Relaxed structures: PtSn2

In PtSn2, a fraction x of the Pt atoms was replaced by Pd. Every composition used one cell of 12 atoms with 4 of these sites, and the atoms and the lattice relaxed.

PtSn2 (Fm-3m), relaxed in r2SCAN (VASP):
{"group": "Fm-3m", "cell": {"a": 6.492}, "sites": [["Pt", "4a", 0, 0, 0], ["Sn", "8c", 0.25, 0.25, 0.25]]}

PtSn2 (Fm-3m), relaxed in LDA (GPAW):
{"group": "Fm-3m", "cell": {"a": 6.4}, "sites": [["Pt", "4a", 0, 0, 0], ["Sn", "8c", 0.25, 0.25, 0.25]]}

PtSn2 (Fm-3m), relaxed in r2SCAN-L (VASP):
{"group": "Fm-3m", "cell": {"a": 6.536}, "sites": [["Pt", "4a", 0, 0, 0], ["Sn", "8c", 0.25, 0.25, 0.25]]}

PdPt3Sn8 (Pm-3m), relaxed in PBEsol (VASP):
{"group": "Pm-3m", "cell": {"a": 6.46}, "sites": [["Pd", "1a", 0, 0, 0], ["Pt", "3c", 0, 0.5, 0.5], ["Sn", "8g", 0.2497, 0.2497, 0.2497]]}

PdPt3Sn8 (Pm-3m), relaxed in r2SCAN-L (VASP):
{"group": "Pm-3m", "cell": {"a": 6.536}, "sites": [["Pd", "1a", 0, 0, 0], ["Pt", "3c", 0, 0.5, 0.5], ["Sn", "8g", 0.2498, 0.2498, 0.2498]]}

PdPtSn4 (P4/mmm), relaxed in LDA (GPAW):
{"group": "P4/mmm", "cell": {"a": 4.522, "c": 6.396}, "sites": [["Pd", "1a", 0, 0, 0], ["Pt", "1d", 0.5, 0.5, 0.5], ["Sn", "4i", 0, 0.5, 0.249]]}

PdPtSn4 (P4/mmm), relaxed in r2SCAN-L (VASP):
{"group": "P4/mmm", "cell": {"a": 4.622, "c": 6.539}, "sites": [["Pd", "1a", 0, 0, 0], ["Pt", "1d", 0.5, 0.5, 0.5], ["Sn", "4i", 0, 0.5, 0.2498]]}

Pd3PtSn8 (Pm-3m), relaxed in PBEsol (VASP):
{"group": "Pm-3m", "cell": {"a": 6.457}, "sites": [["Pd", "3d", 0, 0, 0.5], ["Pt", "1b", 0.5, 0.5, 0.5], ["Sn", "8g", 0.2497, 0.2497, 0.2497]]}

Pd3PtSn8 (Pm-3m), relaxed in r2SCAN-L (VASP):
{"group": "Pm-3m", "cell": {"a": 6.538}, "sites": [["Pd", "3d", 0, 0, 0.5], ["Pt", "1b", 0.5, 0.5, 0.5], ["Sn", "8g", 0.2499, 0.2499, 0.2499]]}

PdSn2 (Fm-3m), relaxed in r2SCAN (VASP):
{"group": "Fm-3m", "cell": {"a": 6.497}, "sites": [["Pd", "4a", 0, 0, 0], ["Sn", "8c", 0.25, 0.25, 0.25]]}

PdSn2 (Fm-3m), relaxed in PBEsol (VASP):
{"group": "Fm-3m", "cell": {"a": 6.455}, "sites": [["Pd", "4a", 0, 0, 0], ["Sn", "8c", 0.25, 0.25, 0.25]]}

PdSn2 (Fm-3m), relaxed in r2SCAN-L (VASP):
{"group": "Fm-3m", "cell": {"a": 6.538}, "sites": [["Pd", "4a", 0, 0, 0], ["Sn", "8c", 0.25, 0.25, 0.25]]}

PdSn2 (Fm-3m), relaxed in LDA (SIESTA):
{"group": "Fm-3m", "cell": {"a": 6.433}, "sites": [["Pd", "4a", 0, 0, 0], ["Sn", "8c", 0.25, 0.25, 0.25]]}
